Relaxed structures: Ag

Films of Ag with (0001) faces were cut to different thicknesses. Each has the bulk's composition, and bare surfaces. The in-plane lattice was held at the bulk's, and all atoms relaxed.

The (0001) surface of Ag (P63/mmc), 9.4 Å film, relaxed in PBEsol (GPAW):
4
Lattice="2.8488 0 0 -1.4244 2.4672 0 0 0 20.0531" pbc="T T F"
Ag 0 1.645 6.516
Ag 1.424 0.822 8.849
Ag 0 1.645 11.204
Ag 1.424 0.822 13.537

The (0001) surface of Ag (P63/mmc), 14.1 Å film, relaxed in PBEsol (GPAW):
6
Lattice="2.8488 0 0 -1.4244 2.4672 0 0 0 24.7551" pbc="T T F"
Ag 0 1.645 6.485
Ag 1.424 0.822 8.835
Ag 0 1.645 11.191
Ag 1.424 0.822 13.564
Ag 0 1.645 15.92
Ag 1.424 0.822 18.271

The (0001) surface of Ag (P63/mmc), 18.8 Å film, relaxed in PBEsol (GPAW):
8
Lattice="2.8488 0 0 -1.4244 2.4672 0 0 0 29.4571" pbc="T T F"
Ag 0 1.645 6.462
Ag 1.424 0.822 8.814
Ag 0 1.645 11.172
Ag 1.424 0.822 13.544
Ag 0 1.645 15.913
Ag 1.424 0.822 18.285
Ag 0 1.645 20.643
Ag 1.424 0.822 22.996
